Relaxed structures: NiCu2Au

The amount of Li in NiCu2Au was varied, by putting it in place of one Au atom in cells of 32 and 16 atoms. In each cell the atoms and the lattice relaxed.

NiCu2Au (P2/m), relaxed in r2SCAN:
{"group": "P2/m", "cell": {"a": 4.463, "b": 2.706, "c": 8.678, "beta": 101.33}, "sites": [["Au", "2m", 0.2512, 0, 0.7513], ["Cu", "1f", 0, 0.5, 0.5], ["Cu", "1g", 0.5, 0, 0.5], ["Cu", "2n", 0.2472, 0.5, 0.2434], ["Ni", "1a", 0, 0, 0], ["Ni", "1e", 0.5, 0.5, 0]]}

Li substituting for Au in NiCu2Au (P2/m), 12.5% Li, relaxed in LDA:
32
Lattice="-5.2412 4.4003 -0.0374 5.2412 4.4003 -0.0374 0 -2.8625 -8.3299" pbc="T T T"
Ni -1.324 3.742 -8.363
Ni 1.324 3.742 -8.363
Ni 0 -2.845 -8.321
Ni -1.262 -0.653 -8.331
Ni 1.262 -0.653 -8.331
Ni -2.599 1.536 -8.347
Ni 0 1.519 -8.329
Ni 2.599 1.536 -8.347
Au -2.512 0.051 -6.277
Li 0 0.053 -6.312
Au 2.512 0.051 -6.277
Cu -3.958 2.26 -6.336
Cu -1.279 2.25 -6.322
Cu 1.279 2.25 -6.322
Cu 3.958 2.26 -6.336
Au 0 4.458 -6.312
Cu 0 -1.423 -4.207
Cu -1.269 0.759 -4.208
Cu 1.269 0.759 -4.208
Cu -2.637 2.967 -4.216
Cu 0 2.963 -4.213
Cu 2.637 2.967 -4.216
Cu -1.327 5.166 -4.236
Cu 1.327 5.166 -4.236
Au 0 1.482 -2.1
Cu -3.93 3.683 -2.07
Cu -1.308 3.685 -2.069
Cu 1.308 3.685 -2.069
Cu 3.93 3.683 -2.07
Au -2.622 5.886 -2.124
Au 0 5.887 -2.126
Au 2.622 5.886 -2.124

Li substituting for Au in NiCu2Au (P2/m), 12.5% Li, relaxed in r2SCAN:
32
Lattice="-5.3232 4.4714 -0.0379 5.3232 4.4714 -0.0379 0 -2.9091 -8.4726" pbc="T T T"
Ni 0 -2.887 -8.46
Ni -1.282 -0.664 -8.476
Ni 1.282 -0.664 -8.476
Ni 0 1.546 -8.474
Ni -2.636 1.56 -8.49
Ni 2.636 1.56 -8.49
Ni -1.346 3.804 -8.506
Ni 1.346 3.804 -8.506
Au -2.545 0.052 -6.385
Li 0 0.054 -6.426
Au 2.545 0.052 -6.385
Cu -4.018 2.292 -6.447
Cu -1.3 2.289 -6.435
Cu 1.3 2.289 -6.435
Cu 4.018 2.292 -6.447
Au 0 4.53 -6.422
Cu 0 -1.448 -4.276
Cu -1.292 0.77 -4.276
Cu 1.292 0.77 -4.276
Cu -2.681 3.015 -4.289
Cu 0 3.006 -4.289
Cu 2.681 3.015 -4.289
Cu -1.346 5.247 -4.309
Cu 1.346 5.247 -4.309
Au -2.662 5.981 -2.16
Au 0 5.983 -2.162
Au 2.662 5.981 -2.16
Au 0 1.506 -2.135
Cu -3.991 3.744 -2.098
Cu -1.328 3.745 -2.101
Cu 1.328 3.745 -2.101
Cu 3.991 3.744 -2.098

Li substituting for Au in NiCu2Au (P2/m), 25% Li, relaxed in LDA:
16
Lattice="-2.5899 -4.3778 0.0322 2.5899 -4.3778 0.0322 0 2.858 8.3424" pbc="T T T"
Ni 0 -8.741 0.103
Ni -1.263 -6.552 0.087
Ni 1.263 -6.552 0.087
Ni 0 -4.386 0.078
Li 0 -5.848 2.09
Cu -1.298 -3.659 2.077
Cu 1.298 -3.659 2.077
Au 0 -1.474 2.09
Cu 0 -7.325 4.193
Cu -1.272 -5.153 4.18
Cu 1.272 -5.153 4.18
Cu 0 -2.96 4.171
Au 0 -4.428 6.308
Cu -1.296 -2.236 6.343
Cu 1.296 -2.236 6.343
Au 0 -0.045 6.292

Li substituting for Au in NiCu2Au (P2/m), 25% Li, relaxed in r2SCAN:
16
Lattice="-2.6288 -4.448 0.032 2.6288 -4.448 0.032 0 2.9054 8.4947" pbc="T T T"
Ni 0 -8.878 0.107
Ni -1.285 -6.656 0.085
Ni 1.285 -6.656 0.085
Ni 0 -4.452 0.076
Li 0 -5.942 2.12
Cu -1.317 -3.717 2.11
Cu 1.317 -3.717 2.11
Au 0 -1.496 2.128
Cu 0 -3.012 4.243
Cu 0 -7.445 4.27
Cu -1.292 -5.239 4.258
Cu 1.292 -5.239 4.258
Au 0 -4.497 6.424
Au 0 -0.044 6.405
Cu -1.316 -2.27 6.465
Cu 1.316 -2.27 6.465
